Relaxed structures: CoAgInBi

A uniaxial stress strained CoAgInBi along [100]. Positive strain is tensile. Indices refer to the conventional cell of the ordered crystal (Pmn21). The atoms and the rest of the lattice relaxed, so that the only stress is the imposed one.

CoAgInBi (Pmn21), relaxed in PBEsol (VASP):
{"group": "Pmn2_1", "cell": {"a": 3.287, "b": 7.016, "c": 6.875}, "sites": [["Ag", "2a", 0, 0.757, 0.815], ["Bi", "2a", 0, 0.8926, 0.4133], ["Co", "2a", 0, 0.196, 0.6362], ["In", "2a", 0, 0.5122, 0.1356]]}

CoAgInBi (Pmn21), relaxed in LDA (SIESTA):
{"group": "Pmn2_1", "cell": {"a": 3.252, "b": 6.982, "c": 6.857}, "sites": [["Ag", "2a", 0, 0.7566, 0.8154], ["Bi", "2a", 0, 0.8925, 0.4143], ["Co", "2a", 0, 0.1971, 0.6353], ["In", "2a", 0, 0.5126, 0.135]]}

CoAgInBi (Pmn21), -0.75% uniaxial strain along [100], relaxed in r2SCAN (VASP):
{"group": "Pmn2_1", "cell": {"a": 3.293, "b": 7.133, "c": 6.97}, "sites": [["Ag", "2a", 0, 0.7516, 0.8121], ["Bi", "2a", 0, 0.8953, 0.4112], ["Co", "2a", 0, 0.1911, 0.6361], ["In", "2a", 0, 0.5206, 0.1406]]}

CoAgInBi (Pmn21), -0.75% uniaxial strain along [100], relaxed in PBEsol (VASP):
{"group": "Pmn2_1", "cell": {"a": 3.262, "b": 7.045, "c": 6.892}, "sites": [["Ag", "2a", 0, 0.7565, 0.8145], ["Bi", "2a", 0, 0.8926, 0.4139], ["Co", "2a", 0, 0.195, 0.6357], ["In", "2a", 0, 0.5135, 0.1359]]}

CoAgInBi (Pmn21), -0.75% uniaxial strain along [100], relaxed in LDA (SIESTA):
{"group": "Pmn2_1", "cell": {"a": 3.228, "b": 7.012, "c": 6.872}, "sites": [["Ag", "2a", 0, 0.7561, 0.815], ["Bi", "2a", 0, 0.8926, 0.415], ["Co", "2a", 0, 0.1962, 0.6348], ["In", "2a", 0, 0.5139, 0.1352]]}

CoAgInBi (Pmn21), -1.5% uniaxial strain along [100], relaxed in r2SCAN (VASP):
{"group": "Pmn2_1", "cell": {"a": 3.268, "b": 7.164, "c": 6.986}, "sites": [["Ag", "2a", 0, 0.751, 0.8117], ["Bi", "2a", 0, 0.8954, 0.4118], ["Co", "2a", 0, 0.1903, 0.6356], ["In", "2a", 0, 0.5219, 0.1409]]}

CoAgInBi (Pmn21), -1.5% uniaxial strain along [100], relaxed in PBEsol (VASP):
{"group": "Pmn2_1", "cell": {"a": 3.237, "b": 7.074, "c": 6.909}, "sites": [["Ag", "2a", 0, 0.756, 0.8141], ["Bi", "2a", 0, 0.8926, 0.4145], ["Co", "2a", 0, 0.194, 0.6352], ["In", "2a", 0, 0.5148, 0.1361]]}

CoAgInBi (Pmn21), -1.5% uniaxial strain along [100], relaxed in LDA (SIESTA):
{"group": "Pmn2_1", "cell": {"a": 3.203, "b": 7.044, "c": 6.887}, "sites": [["Ag", "2a", 0, 0.7555, 0.8145], ["Bi", "2a", 0, 0.8927, 0.4156], ["Co", "2a", 0, 0.1951, 0.6344], ["In", "2a", 0, 0.5153, 0.1354]]}

CoAgInBi (Pmn21), -2.25% uniaxial strain along [100], relaxed in r2SCAN (VASP):
{"group": "Pmn2_1", "cell": {"a": 3.243, "b": 7.196, "c": 7.002}, "sites": [["Ag", "2a", 0, 0.7504, 0.8114], ["Bi", "2a", 0, 0.8956, 0.4125], ["Co", "2a", 0, 0.1894, 0.6351], ["In", "2a", 0, 0.5232, 0.1411]]}

CoAgInBi (Pmn21), -2.25% uniaxial strain along [100], relaxed in PBEsol (VASP):
{"group": "Pmn2_1", "cell": {"a": 3.212, "b": 7.107, "c": 6.924}, "sites": [["Ag", "2a", 0, 0.7554, 0.8136], ["Bi", "2a", 0, 0.8928, 0.4152], ["Co", "2a", 0, 0.1931, 0.6347], ["In", "2a", 0, 0.5162, 0.1365]]}

CoAgInBi (Pmn21), -2.25% uniaxial strain along [100], relaxed in LDA (SIESTA):
{"group": "Pmn2_1", "cell": {"a": 3.179, "b": 7.076, "c": 6.902}, "sites": [["Ag", "2a", 0, 0.755, 0.814], ["Bi", "2a", 0, 0.8929, 0.4163], ["Co", "2a", 0, 0.1942, 0.634], ["In", "2a", 0, 0.5167, 0.1357]]}

CoAgInBi (Pmn21), -2.25% uniaxial strain along [100], other dimensions held, relaxed in r2SCAN (VASP):
{"group": "Pmn2_1", "cell": {"a": 3.243, "b": 7.104, "c": 6.954}, "sites": [["Ag", "2a", 0, 0.7527, 0.8124], ["Bi", "2a", 0, 0.8934, 0.4133], ["Co", "2a", 0, 0.191, 0.6359], ["In", "2a", 0, 0.5193, 0.1384]]}

CoAgInBi (Pmn21), -2.25% uniaxial strain along [100], other dimensions held, relaxed in PBEsol (VASP):
{"group": "Pmn2_1", "cell": {"a": 3.212, "b": 7.017, "c": 6.876}, "sites": [["Ag", "2a", 0, 0.7574, 0.8145], ["Bi", "2a", 0, 0.8909, 0.4159], ["Co", "2a", 0, 0.1944, 0.6356], ["In", "2a", 0, 0.5128, 0.134]]}

CoAgInBi (Pmn21), -2.25% uniaxial strain along [100], other dimensions held, relaxed in LDA (SIESTA):
{"group": "Pmn2_1", "cell": {"a": 3.179, "b": 6.983, "c": 6.857}, "sites": [["Ag", "2a", 0, 0.757, 0.8151], ["Bi", "2a", 0, 0.8907, 0.417], ["Co", "2a", 0, 0.1956, 0.6348], ["In", "2a", 0, 0.5132, 0.133]]}
